Sr2CrSO6 (I4/m)

The starting structure is that of Sr2CuTeO6 (I4/m), with Cu replaced by Cr, and Te replaced by S.

VASP relaxed the atoms and the lattice in PBE+U, with PBE PAW potentials (O, S, Cr_pv, Sr_sv), a 520 eV cutoff, Gaussian smearing of 0.05 eV, U = 3.7 eV on Cr d and 6×6×6 k-points along the computed cell's own vectors. r2SCAN was run once at that geometry, with no U, from the same starting spins. Its potential for Cr has the 3p shell in the core. The spins are collinear and spin–orbit coupling is left out, so no moment has an orbital part. An atom's moment is the part within a sphere round it, so the atoms' moments needn't add up to the cell's. In a test, such moments on V to Ni lay typically 0.2 to 0.4 μB from measured ordered moments. In a test, a search of spin orders like the one below ended with antiparallel spins for three in four known antiferromagnets, and with parallel ones for seven in eight ferromagnets.

Computing times, on virtual CPUs of a shared Intel Xeon server
Method | k-points | Work | Runs | Total CPU time
PBE+U (VASP) | 6×6×6 | 1 cell of 10 atoms, relaxed | 7 | 2.5 h
r2SCAN (VASP) | 6×6×6 | 1 cell of 10 atoms, fixed geometry | 1 | 17 min
A total includes any relaxation, mostly from another method's geometry, and further runs for band edges, spin states, other properties or references, whose cells and meshes can differ.

The PBE+U formation energy is against the pure elements, each relaxed by the same method but with no U on Cr. It includes the fitted corrections of Wang et al. (2021) that the Materials Project uses: −0.687 eV for each O and −1.999 eV for each Cr. In a test on known compounds, such values lay typically 0.05 eV per atom from measured enthalpies, and over 0.18 in one case of ten. It doesn't show whether the crystal is stable against other compounds.

The crystal is tetragonal (I4/m). Its 10-atom cell in POSCAR format:
Sr2CrSO6
1.0
-2.6678 2.6678 4.0655
2.6678 -2.6678 4.0655
2.6678 2.6678 -4.0655
O S Cr Sr
6 1 1 2
Direct
0.3077 0.2401 0.5478
0.7599 0.3077 0.0676
0.2401 0.6923 0.9324
0.6923 0.7599 0.4522
0.7078 0.7078 0
0.2922 0.2922 0
0.5 0.5 0
0 0 0
0.75 0.25 0.5
0.25 0.75 0.5

Spin moments in μB, in the same order of atoms:
PBE+U: 0.02 0.02 0.02 0.02 0.01 0.01 0.03 3.70 0.00 0.00
r2SCAN: 0.03 0.03 0.03 0.03 0.01 0.01 0.05 3.65 0.00 0.00

Property | Method and value
Net spin moment of the 10-atom cell | PBE+U gives 4.00 μB, r2SCAN gives 4.00 μB
Formation energy | PBE+U gives −2.276 eV/atom
Volume | PBE+U gives 11.57 Å³ per atom

In PBE+U the state given has parallel spins, and a gap at the computed k-points. Its spins started with sizes of 4 μB on Cr. The crystal was first relaxed from a start with parallel spins, and two other patterns of signs were then tried at that geometry. The first state is the one given. The nearest other had antiparallel spins that cancel, and lay 2 meV per atom of Cr above it. So small a difference leaves the true order open. The relaxation kept the symmetry of the atoms and their starting spins. Any distortions of under 0.02 Å were then averaged out.